Relaxed structures: YSc5N6

One point defect at a time was put into YSc5N6: N vacancy (site 3 of 4); Sc vacancy (site 2 of 3); Y-on-Sc antisite (site 3 of 3). The perfect cell has 48 atoms. Its lattice was held, and the atoms relaxed.

YSc5N6 (P4/mmm), relaxed in r2SCAN+D3(BJ)-ATM:
{"group": "P4/mmm", "cell": {"a": 3.234, "c": 13.652}, "sites": [["N", "1a", 0, 0, 0], ["N", "1d", 0.5, 0.5, 0.5], ["N", "2g", 0, 0, 0.3369], ["N", "2h", 0.5, 0.5, 0.1761], ["Sc", "1b", 0, 0, 0.5], ["Sc", "2g", 0, 0, 0.1753], ["Sc", "2h", 0.5, 0.5, 0.3373], ["Y", "1c", 0.5, 0.5, 0]]}

YSc5N6 (P4/mmm), relaxed in HSE06:
{"group": "P4/mmm", "cell": {"a": 3.234, "c": 13.656}, "sites": [["N", "1a", 0, 0, 0], ["N", "1d", 0.5, 0.5, 0.5], ["N", "2g", 0, 0, 0.3369], ["N", "2h", 0.5, 0.5, 0.1762], ["Sc", "1b", 0, 0, 0.5], ["Sc", "2g", 0, 0, 0.1753], ["Sc", "2h", 0.5, 0.5, 0.3373], ["Y", "1c", 0.5, 0.5, 0]]}

YSc5N6 (P4/mmm), relaxed in revPBE0:
{"group": "P4/mmm", "cell": {"a": 3.247, "c": 13.708}, "sites": [["N", "1a", 0, 0, 0], ["N", "1d", 0.5, 0.5, 0.5], ["N", "2g", 0, 0, 0.3369], ["N", "2h", 0.5, 0.5, 0.1763], ["Sc", "1b", 0, 0, 0.5], ["Sc", "2g", 0, 0, 0.1755], ["Sc", "2h", 0.5, 0.5, 0.3373], ["Y", "1c", 0.5, 0.5, 0]]}

A neutral N vacancy (site 3 of 4) in YSc5N6 (P4/mmm), 48-atom cell, relaxed in r2SCAN:
{"group": "I4mm", "cell": {"a": 6.485, "c": 27.37}, "sites": [["N", "2a", 0, 0, 0.0038], ["N", "2a", 0, 0, 0.3313], ["N", "2a", 0, 0, 0.5032], ["N", "2a", 0, 0, 0.6687], ["N", "2a", 0, 0, 0.8315], ["N", "4b", 0, 0.5, 0.1683], ["N", "4b", 0, 0.5, 0.3315], ["N", "4b", 0, 0.5, 0.4999], ["N", "8c", 0.2489, 0.2489, 0.0886], ["N", "8c", 0.2489, 0.2489, 0.2496], ["N", "8c", 0.25, 0.25, 0.912], ["Sc", "2a", 0, 0, 0.0833], ["Sc", "2a", 0, 0, 0.2532], ["Sc", "2a", 0, 0, 0.4115], ["Sc", "2a", 0, 0, 0.5852], ["Sc", "2a", 0, 0, 0.7513], ["Sc", "2a", 0, 0, 0.9113], ["Sc", "4b", 0, 0.5, 0.0877], ["Sc", "4b", 0, 0.5, 0.2499], ["Sc", "4b", 0, 0.5, 0.4121], ["Sc", "8c", 0.2419, 0.2419, 0.6684], ["Sc", "8c", 0.2494, 0.2494, 0.8315], ["Y", "8c", 0.2496, 0.2496, 0.4995]]}

A neutral N vacancy (site 3 of 4) in YSc5N6 (P4/mmm), 48-atom cell, relaxed in PBEsol:
{"group": "I4mm", "cell": {"a": 6.437, "c": 27.177}, "sites": [["N", "2a", 0, 0, 0.004], ["N", "2a", 0, 0, 0.3313], ["N", "2a", 0, 0, 0.5033], ["N", "2a", 0, 0, 0.6687], ["N", "2a", 0, 0, 0.8316], ["N", "4b", 0, 0.5, 0.1683], ["N", "4b", 0, 0.5, 0.3315], ["N", "4b", 0, 0.5, 0.4998], ["N", "8c", 0.2488, 0.2488, 0.0885], ["N", "8c", 0.2489, 0.2489, 0.2496], ["N", "8c", 0.25, 0.25, 0.9121], ["Sc", "2a", 0, 0, 0.0833], ["Sc", "2a", 0, 0, 0.2531], ["Sc", "2a", 0, 0, 0.4116], ["Sc", "2a", 0, 0, 0.5851], ["Sc", "2a", 0, 0, 0.7512], ["Sc", "2a", 0, 0, 0.9115], ["Sc", "4b", 0, 0.5, 0.0875], ["Sc", "4b", 0, 0.5, 0.2499], ["Sc", "4b", 0, 0.5, 0.4123], ["Sc", "8c", 0.242, 0.242, 0.6683], ["Sc", "8c", 0.2494, 0.2494, 0.8315], ["Y", "8c", 0.2497, 0.2497, 0.4995]]}

A neutral N vacancy (site 3 of 4) in YSc5N6 (P4/mmm), 48-atom cell, relaxed in r2SCAN+D3(BJ)-ATM:
{"group": "I4mm", "cell": {"a": 6.469, "c": 27.304}, "sites": [["N", "2a", 0, 0, 0.0037], ["N", "2a", 0, 0, 0.3313], ["N", "2a", 0, 0, 0.5031], ["N", "2a", 0, 0, 0.6687], ["N", "2a", 0, 0, 0.8315], ["N", "4b", 0, 0.5, 0.1683], ["N", "4b", 0, 0.5, 0.3315], ["N", "4b", 0, 0.5, 0.5], ["N", "8c", 0.2488, 0.2488, 0.0886], ["N", "8c", 0.2489, 0.2489, 0.2496], ["N", "8c", 0.25, 0.25, 0.9121], ["Sc", "2a", 0, 0, 0.0833], ["Sc", "2a", 0, 0, 0.2531], ["Sc", "2a", 0, 0, 0.4116], ["Sc", "2a", 0, 0, 0.5852], ["Sc", "2a", 0, 0, 0.7513], ["Sc", "2a", 0, 0, 0.9114], ["Sc", "4b", 0, 0.5, 0.0876], ["Sc", "4b", 0, 0.5, 0.2499], ["Sc", "4b", 0, 0.5, 0.4122], ["Sc", "8c", 0.2421, 0.2421, 0.6684], ["Sc", "8c", 0.2494, 0.2494, 0.8315], ["Y", "8c", 0.2497, 0.2497, 0.4995]]}

A neutral N vacancy (site 3 of 4) in YSc5N6 (P4/mmm), 48-atom cell, relaxed in HSE06:
{"group": "I4mm", "cell": {"a": 6.469, "c": 27.311}, "sites": [["N", "2a", 0, 0, 0.0036], ["N", "2a", 0, 0, 0.3313], ["N", "2a", 0, 0, 0.5029], ["N", "2a", 0, 0, 0.6686], ["N", "2a", 0, 0, 0.8315], ["N", "4b", 0, 0.5, 0.1683], ["N", "4b", 0, 0.5, 0.3315], ["N", "4b", 0, 0.5, 0.4999], ["N", "8c", 0.2489, 0.2489, 0.0886], ["N", "8c", 0.249, 0.249, 0.2495], ["N", "8c", 0.2499, 0.2499, 0.912], ["Sc", "2a", 0, 0, 0.0832], ["Sc", "2a", 0, 0, 0.2532], ["Sc", "2a", 0, 0, 0.4117], ["Sc", "2a", 0, 0, 0.5852], ["Sc", "2a", 0, 0, 0.7514], ["Sc", "2a", 0, 0, 0.9115], ["Sc", "4b", 0, 0.5, 0.0875], ["Sc", "4b", 0, 0.5, 0.25], ["Sc", "4b", 0, 0.5, 0.4122], ["Sc", "8c", 0.242, 0.242, 0.6684], ["Sc", "8c", 0.2494, 0.2494, 0.8316], ["Y", "8c", 0.2496, 0.2496, 0.4995]]}

A neutral Sc vacancy (site 2 of 3) in YSc5N6 (P4/mmm), 48-atom cell, spin-polarized, relaxed in r2SCAN:
{"group": "I4mm", "cell": {"a": 6.485, "c": 27.37}, "sites": [["N", "2a", 0, 0, 0.0011], ["N", "2a", 0, 0, 0.1616], ["N", "2a", 0, 0, 0.3331], ["N", "2a", 0, 0, 0.5047], ["N", "2a", 0, 0, 0.6618], ["N", "2a", 0, 0, 0.8372], ["N", "4b", 0, 0.5, 0.1615], ["N", "4b", 0, 0.5, 0.3389], ["N", "4b", 0, 0.5, 0.4995], ["N", "8c", 0.2355, 0.2355, 0.9188], ["N", "8c", 0.2495, 0.2495, 0.0815], ["N", "8c", 0.2497, 0.2497, 0.7463], ["Sc", "2a", 0, 0, 0.0801], ["Sc", "2a", 0, 0, 0.5819], ["Sc", "2a", 0, 0, 0.9195], ["Sc", "4b", 0, 0.5, 0.0812], ["Sc", "4b", 0, 0.5, 0.4196], ["Sc", "8c", 0.2453, 0.2453, 0.4988], ["Sc", "8c", 0.2454, 0.2454, 0.3414], ["Sc", "8c", 0.2499, 0.2499, 0.6626], ["Y", "2a", 0, 0, 0.2492], ["Y", "2a", 0, 0, 0.7515], ["Y", "4b", 0, 0.5, 0.2507]]}

A neutral Sc vacancy (site 2 of 3) in YSc5N6 (P4/mmm), 48-atom cell, spin-polarized, relaxed in PBEsol (doubtful):
{"group": "I4mm", "cell": {"a": 6.437, "c": 27.177}, "sites": [["N", "2a", 0, 0, 0.0011], ["N", "2a", 0, 0, 0.1617], ["N", "2a", 0, 0, 0.3328], ["N", "2a", 0, 0, 0.5048], ["N", "2a", 0, 0, 0.6619], ["N", "2a", 0, 0, 0.8371], ["N", "4b", 0, 0.5, 0.1616], ["N", "4b", 0, 0.5, 0.3388], ["N", "4b", 0, 0.5, 0.4994], ["N", "8c", 0.2356, 0.2356, 0.9187], ["N", "8c", 0.2495, 0.2495, 0.0815], ["N", "8c", 0.2496, 0.2496, 0.7461], ["Sc", "2a", 0, 0, 0.0802], ["Sc", "2a", 0, 0, 0.582], ["Sc", "2a", 0, 0, 0.9194], ["Sc", "4b", 0, 0.5, 0.0814], ["Sc", "4b", 0, 0.5, 0.4196], ["Sc", "8c", 0.2451, 0.2451, 0.3411], ["Sc", "8c", 0.2454, 0.2454, 0.499], ["Sc", "8c", 0.2499, 0.2499, 0.6627], ["Y", "2a", 0, 0, 0.2492], ["Y", "2a", 0, 0, 0.7515], ["Y", "4b", 0, 0.5, 0.2507]]}

A neutral Sc vacancy (site 2 of 3) in YSc5N6 (P4/mmm), 48-atom cell, spin-polarized, relaxed in r2SCAN+D3(BJ)-ATM:
{"group": "I4mm", "cell": {"a": 6.469, "c": 27.304}, "sites": [["N", "2a", 0, 0, 0.0011], ["N", "2a", 0, 0, 0.1616], ["N", "2a", 0, 0, 0.3331], ["N", "2a", 0, 0, 0.5046], ["N", "2a", 0, 0, 0.6619], ["N", "2a", 0, 0, 0.8372], ["N", "4b", 0, 0.5, 0.1616], ["N", "4b", 0, 0.5, 0.3389], ["N", "4b", 0, 0.5, 0.4995], ["N", "8c", 0.2357, 0.2357, 0.9187], ["N", "8c", 0.2495, 0.2495, 0.0815], ["N", "8c", 0.2497, 0.2497, 0.7464], ["Sc", "2a", 0, 0, 0.0801], ["Sc", "2a", 0, 0, 0.5819], ["Sc", "2a", 0, 0, 0.9195], ["Sc", "4b", 0, 0.5, 0.0812], ["Sc", "4b", 0, 0.5, 0.4196], ["Sc", "8c", 0.2453, 0.2453, 0.4987], ["Sc", "8c", 0.2454, 0.2454, 0.3412], ["Sc", "8c", 0.2499, 0.2499, 0.6626], ["Y", "2a", 0, 0, 0.2492], ["Y", "2a", 0, 0, 0.7515], ["Y", "4b", 0, 0.5, 0.2508]]}

A neutral Y-on-Sc antisite (site 3 of 3) in YSc5N6 (P4/mmm), 48-atom cell, relaxed in r2SCAN:
{"group": "I4/mmm", "cell": {"a": 6.485, "c": 27.37}, "sites": [["N", "4d", 0, 0.5, 0.25], ["N", "4e", 0, 0, 0.0846], ["N", "4e", 0, 0, 0.2504], ["N", "4e", 0, 0, 0.4173], ["N", "8g", 0, 0.5, 0.082], ["N", "8h", 0.2441, 0.2441, 0.5], ["N", "16m", 0.2495, 0.2495, 0.3376], ["Sc", "2b", 0, 0, 0.5], ["Sc", "4c", 0, 0.5, 0], ["Sc", "4e", 0, 0, 0.1629], ["Sc", "4e", 0, 0, 0.3368], ["Sc", "8g", 0, 0.5, 0.1628], ["Sc", "16m", 0.2481, 0.2481, 0.4176], ["Y", "2a", 0, 0, 0], ["Y", "8f", 0.25, 0.25, 0.25]]}

A neutral Y-on-Sc antisite (site 3 of 3) in YSc5N6 (P4/mmm), 48-atom cell, relaxed in PBEsol:
{"group": "I4/mmm", "cell": {"a": 6.437, "c": 27.177}, "sites": [["N", "4d", 0, 0.5, 0.25], ["N", "4e", 0, 0, 0.0846], ["N", "4e", 0, 0, 0.2503], ["N", "4e", 0, 0, 0.4174], ["N", "8g", 0, 0.5, 0.0821], ["N", "8h", 0.244, 0.244, 0.5], ["N", "16m", 0.2496, 0.2496, 0.3374], ["Sc", "2b", 0, 0, 0.5], ["Sc", "4c", 0, 0.5, 0], ["Sc", "4e", 0, 0, 0.1631], ["Sc", "4e", 0, 0, 0.3368], ["Sc", "8g", 0, 0.5, 0.1628], ["Sc", "16m", 0.2482, 0.2482, 0.4176], ["Y", "2a", 0, 0, 0], ["Y", "8f", 0.25, 0.25, 0.25]]}

A neutral Y-on-Sc antisite (site 3 of 3) in YSc5N6 (P4/mmm), 48-atom cell, relaxed in r2SCAN+D3(BJ)-ATM:
{"group": "I4/mmm", "cell": {"a": 6.469, "c": 27.304}, "sites": [["N", "4d", 0, 0.5, 0.25], ["N", "4e", 0, 0, 0.0846], ["N", "4e", 0, 0, 0.2504], ["N", "4e", 0, 0, 0.4173], ["N", "8g", 0, 0.5, 0.082], ["N", "8h", 0.244, 0.244, 0.5], ["N", "16m", 0.2496, 0.2496, 0.3375], ["Sc", "2b", 0, 0, 0.5], ["Sc", "4c", 0, 0.5, 0], ["Sc", "4e", 0, 0, 0.163], ["Sc", "4e", 0, 0, 0.3367], ["Sc", "8g", 0, 0.5, 0.1629], ["Sc", "16m", 0.2481, 0.2481, 0.4176], ["Y", "2a", 0, 0, 0], ["Y", "8f", 0.25, 0.25, 0.25]]}

A neutral Y-on-Sc antisite (site 3 of 3) in YSc5N6 (P4/mmm), 48-atom cell, relaxed in HSE06:
{"group": "I4/mmm", "cell": {"a": 6.469, "c": 27.311}, "sites": [["N", "4d", 0, 0.5, 0.25], ["N", "4e", 0, 0, 0.0846], ["N", "4e", 0, 0, 0.2504], ["N", "4e", 0, 0, 0.4173], ["N", "8g", 0, 0.5, 0.082], ["N", "8h", 0.2441, 0.2441, 0.5], ["N", "16m", 0.2495, 0.2495, 0.3376], ["Sc", "2b", 0, 0, 0.5], ["Sc", "4c", 0, 0.5, 0], ["Sc", "4e", 0, 0, 0.163], ["Sc", "4e", 0, 0, 0.3367], ["Sc", "8g", 0, 0.5, 0.1629], ["Sc", "16m", 0.2481, 0.2481, 0.4176], ["Y", "2a", 0, 0, 0], ["Y", "8f", 0.25, 0.25, 0.25]]}

A neutral Y-on-Sc antisite (site 3 of 3) in YSc5N6 (P4/mmm), 48-atom cell, relaxed in revPBE0:
{"group": "I4/mmm", "cell": {"a": 6.494, "c": 27.415}, "sites": [["N", "4d", 0, 0.5, 0.25], ["N", "4e", 0, 0, 0.0845], ["N", "4e", 0, 0, 0.2504], ["N", "4e", 0, 0, 0.4173], ["N", "8g", 0, 0.5, 0.082], ["N", "8h", 0.2442, 0.2442, 0.5], ["N", "16m", 0.2495, 0.2495, 0.3376], ["Sc", "2b", 0, 0, 0.5], ["Sc", "4c", 0, 0.5, 0], ["Sc", "4e", 0, 0, 0.1629], ["Sc", "4e", 0, 0, 0.3367], ["Sc", "8g", 0, 0.5, 0.1628], ["Sc", "16m", 0.2481, 0.2481, 0.4176], ["Y", "2a", 0, 0, 0], ["Y", "8f", 0.25, 0.25, 0.25]]}
